Computed properties of Pb2SnCd2Se5 (R3m)

This crystal was built from Pb2SnHg2S5 (R3m; itself made from PbS by substitution) by replacing Hg by Cd, then replacing S by Se.

We optimised the atoms and lattice with plane-wave PBEsol in Quantum ESPRESSO, keeping the symmetry. For comparison we relaxed it with the machine-learned potential PET-MAD-S 1.6 and PW91 (VASP).

Computing times, on virtual CPUs of a shared server
Method | k-points | One run
PBEsol (Quantum ESPRESSO) | 7×7×7 | 13 min on 8 CPUs
PW91 (VASP) | 7×7×7 | not given
PET-MAD-S 1.6 | n/a | under 1 s on 1 CPU
One run is the wall time to compute the 10-atom cell from scratch, at fixed geometry with those k-points, plus any analysis of its bands, orbitals and charges, which differs between methods.

Spin-orbit coupling is left out of the properties listed below, though the crystal holds Pb.

The crystal is trigonal (R3m). Its primitive cell in POSCAR format:
Pb2SnCd2Se5
1.0
-4.1667 0 0
2.0833 -3.6085 0
2.0833 1.2028 16.8503
Se Sn Cd Pb
5 1 2 2
Direct
0.5934 0.2967 0.8901
0.8074 0.9037 0.7111
0.9946 0.4973 0.4918
0.2088 0.1044 0.3133
0.3966 0.6983 0.0948
0.9955 0.9977 0.9932
0.1997 0.5999 0.7996
0.6014 0.8007 0.4021
0.4006 0.2003 0.601
0.802 0.401 0.203

Cd has 6 Se at 2.83 to 2.85 Å; Sn has 6 Se at 2.95 to 2.97 Å; Pb has 6 Se at 3.02 to 3.04 Å.

Property | PBEsol | PET-MAD-S 1.6 | PW91
Band gap (eV) | 0.24 | n/a | 0.43
Formation energy (eV/atom) | −0.486 | −0.616 | −0.518
Volume per atom (Å³) | 25.34 | 26.35 | 26.90
Bulk modulus (GPa) | n/a | 55 | n/a
Harmonic-mean hole mass (m_e) | n/a | n/a | 0.41

At 0 K, PET-MAD-S 1.6 finds no imaginary vibration in a supercell of 40 atoms.